Relaxed structures: TiWCo4

In TiWCo4, every Ti atom was replaced by Al, Nb or Mo. Each began in the structure of TiWCo4, and the atoms and the lattice relaxed within its symmetry.

TiWCo4 (F-43m), spin-polarized, unstable to distortion according to a learned potential, relaxed in PBEsol (VASP):
{"group": "F-43m", "cell": {"a": 6.536}, "sites": [["Co", "16e", 0.1253, 0.1253, 0.6253], ["Ti", "4a", 0, 0, 0], ["W", "4c", 0.25, 0.25, 0.25]]}
